Relaxed structures: LuCoF5

In LuCoF5, every Co atom was replaced by Mg, Ni or Zn. Each began in the structure of LuCoF5, and the atoms and the lattice relaxed within its symmetry.

LuCoF5 (C2/c), spin-polarized, relaxed in r2SCAN (VASP):
{"group": "C2/c", "cell": {"a": 8.857, "b": 6.643, "c": 7.371, "beta": 113.82}, "sites": [["Co", "4a", 0, 0, 0], ["F", "4e", 0, 0.1172, 0.25], ["F", "8f", 0.0106, 0.3159, 0.9643], ["F", "8f", 0.2407, 0.0293, 0.6271], ["Lu", "4e", 0, 0.4472, 0.25]]}

LuMgF5 (C2/c), relaxed in PBEsol (GPAW):
{"group": "C2/c", "cell": {"a": 8.823, "b": 6.477, "c": 7.355, "beta": 114.41}, "sites": [["F", "4e", 0, 0.1047, 0.25], ["F", "8f", 0.0102, 0.3111, 0.9629], ["F", "8f", 0.2412, 0.0258, 0.6254], ["Lu", "4e", 0, 0.4437, 0.25], ["Mg", "4a", 0, 0, 0]]}

LuNiF5 (C2/c), spin-polarized, relaxed in PBEsol (GPAW):
{"group": "C2/c", "cell": {"a": 8.826, "b": 6.477, "c": 7.377, "beta": 114.46}, "sites": [["F", "4e", 0, 0.1081, 0.25], ["F", "8f", 0.0097, 0.3121, 0.9648], ["F", "8f", 0.2414, 0.0257, 0.6253], ["Lu", "4e", 0, 0.4458, 0.25], ["Ni", "4a", 0, 0, 0]]}

LuZnF5 (C2/c), relaxed in PBEsol (GPAW):
{"group": "C2/c", "cell": {"a": 8.852, "b": 6.612, "c": 7.386, "beta": 114.24}, "sites": [["F", "4e", 0, 0.1152, 0.25], ["F", "8f", 0.0103, 0.3163, 0.9634], ["F", "8f", 0.2415, 0.0277, 0.6265], ["Lu", "4e", 0, 0.4464, 0.25], ["Zn", "4a", 0, 0, 0]]}
